Relaxed structures: SrC2

A uniaxial stress strained SrC2 along [110]. Positive strain is tensile. The atoms and the rest of the lattice relaxed, so that the only stress is the imposed one.

SrC2 (I4/mmm), relaxed in PBEsol+D4 (our DFT code):
{"group": "I4/mmm", "cell": {"a": 4.027, "c": 6.724}, "sites": [["C", "4e", 0, 0, 0.4064], ["Sr", "2a", 0, 0, 0]]}

SrC2 (I4/mmm), -3% uniaxial strain along [110], relaxed in PBE (GPAW):
{"group": "Fmmm", "cell": {"a": 5.649, "b": 5.861, "c": 6.822}, "sites": [["C", "8i", 0, 0, 0.4075], ["Sr", "4a", 0, 0, 0]]}

SrC2 (I4/mmm), -3% uniaxial strain along [110], relaxed in PBEsol+D4 (our DFT code):
{"group": "Fmmm", "cell": {"a": 5.525, "b": 5.726, "c": 6.737}, "sites": [["C", "8i", 0, 0, 0.4066], ["Sr", "4a", 0, 0, 0]]}

SrC2 (I4/mmm), -3% uniaxial strain along [110], relaxed in r2SCAN (our DFT code):
{"group": "Fmmm", "cell": {"a": 5.626, "b": 5.833, "c": 6.821}, "sites": [["C", "8i", 0, 0, 0.4082], ["Sr", "4a", 0, 0, 0]]}

SrC2 (I4/mmm), -3% uniaxial strain along [110], relaxed in PBEsol (SIESTA):
{"group": "Fmmm", "cell": {"a": 5.572, "b": 5.788, "c": 6.803}, "sites": [["C", "8i", 0, 0, 0.405], ["Sr", "4a", 0, 0, 0]]}

SrC2 (I4/mmm), -1.5% uniaxial strain along [110], relaxed in PBE (GPAW):
{"group": "Fmmm", "cell": {"a": 5.736, "b": 5.842, "c": 6.814}, "sites": [["C", "8i", 0, 0, 0.4074], ["Sr", "4a", 0, 0, 0]]}

SrC2 (I4/mmm), -1.5% uniaxial strain along [110], relaxed in PBEsol+D4 (our DFT code):
{"group": "Fmmm", "cell": {"a": 5.61, "b": 5.71, "c": 6.73}, "sites": [["C", "8i", 0, 0, 0.4065], ["Sr", "4a", 0, 0, 0]]}

SrC2 (I4/mmm), -1.5% uniaxial strain along [110], relaxed in r2SCAN (our DFT code):
{"group": "Fmmm", "cell": {"a": 5.713, "b": 5.816, "c": 6.813}, "sites": [["C", "8i", 0, 0, 0.4081], ["Sr", "4a", 0, 0, 0]]}

SrC2 (I4/mmm), -1.5% uniaxial strain along [110], relaxed in PBEsol (SIESTA):
{"group": "Fmmm", "cell": {"a": 5.658, "b": 5.765, "c": 6.796}, "sites": [["C", "8i", 0, 0, 0.4049], ["Sr", "4a", 0, 0, 0]]}

SrC2 (I4/mmm), +1.5% uniaxial strain along [110], relaxed in PBE (GPAW):
{"group": "Fmmm", "cell": {"a": 5.806, "b": 5.911, "c": 6.799}, "sites": [["C", "8i", 0, 0, 0.4072], ["Sr", "4a", 0, 0, 0]]}

SrC2 (I4/mmm), +1.5% uniaxial strain along [110], relaxed in PBEsol+D4 (our DFT code):
{"group": "Fmmm", "cell": {"a": 5.68, "b": 5.781, "c": 6.719}, "sites": [["C", "8i", 0, 0, 0.4063], ["Sr", "4a", 0, 0, 0]]}

SrC2 (I4/mmm), +1.5% uniaxial strain along [110], relaxed in r2SCAN (our DFT code):
{"group": "Fmmm", "cell": {"a": 5.784, "b": 5.887, "c": 6.799}, "sites": [["C", "8i", 0, 0, 0.4078], ["Sr", "4a", 0, 0, 0]]}

SrC2 (I4/mmm), +1.5% uniaxial strain along [110], relaxed in PBEsol (SIESTA):
{"group": "Fmmm", "cell": {"a": 5.725, "b": 5.831, "c": 6.783}, "sites": [["C", "8i", 0, 0, 0.4047], ["Sr", "4a", 0, 0, 0]]}

SrC2 (I4/mmm), +3% uniaxial strain along [110], relaxed in PBE (GPAW):
{"group": "Fmmm", "cell": {"a": 5.79, "b": 5.998, "c": 6.792}, "sites": [["C", "8i", 0, 0, 0.4071], ["Sr", "4a", 0, 0, 0]]}

SrC2 (I4/mmm), +3% uniaxial strain along [110], relaxed in PBEsol+D4 (our DFT code):
{"group": "Fmmm", "cell": {"a": 5.667, "b": 5.866, "c": 6.713}, "sites": [["C", "8i", 0, 0, 0.4062], ["Sr", "4a", 0, 0, 0]]}

SrC2 (I4/mmm), +3% uniaxial strain along [110], relaxed in r2SCAN (our DFT code):
{"group": "Fmmm", "cell": {"a": 5.769, "b": 5.974, "c": 6.792}, "sites": [["C", "8i", 0, 0, 0.4077], ["Sr", "4a", 0, 0, 0]]}

SrC2 (I4/mmm), +3% uniaxial strain along [110], relaxed in PBEsol (SIESTA):
{"group": "Fmmm", "cell": {"a": 5.707, "b": 5.917, "c": 6.777}, "sites": [["C", "8i", 0, 0, 0.4046], ["Sr", "4a", 0, 0, 0]]}

SrC2 (I4/mmm), +3% uniaxial strain along [110], other dimensions held, relaxed in PBE (GPAW):
{"group": "Fmmm", "cell": {"a": 5.824, "b": 5.998, "c": 6.806}, "sites": [["C", "8i", 0, 0, 0.4073], ["Sr", "4a", 0, 0, 0]]}

SrC2 (I4/mmm), +3% uniaxial strain along [110], other dimensions held, relaxed in PBEsol+D4 (our DFT code):
{"group": "Fmmm", "cell": {"a": 5.695, "b": 5.866, "c": 6.724}, "sites": [["C", "8i", 0, 0, 0.4063], ["Sr", "4a", 0, 0, 0]]}

SrC2 (I4/mmm), +3% uniaxial strain along [110], other dimensions held, relaxed in r2SCAN (our DFT code):
{"group": "Fmmm", "cell": {"a": 5.8, "b": 5.974, "c": 6.806}, "sites": [["C", "8i", 0, 0, 0.4079], ["Sr", "4a", 0, 0, 0]]}

SrC2 (I4/mmm), +3% uniaxial strain along [110], other dimensions held, relaxed in PBEsol (SIESTA):
{"group": "Fmmm", "cell": {"a": 5.745, "b": 5.917, "c": 6.79}, "sites": [["C", "8i", 0, 0, 0.4048], ["Sr", "4a", 0, 0, 0]]}
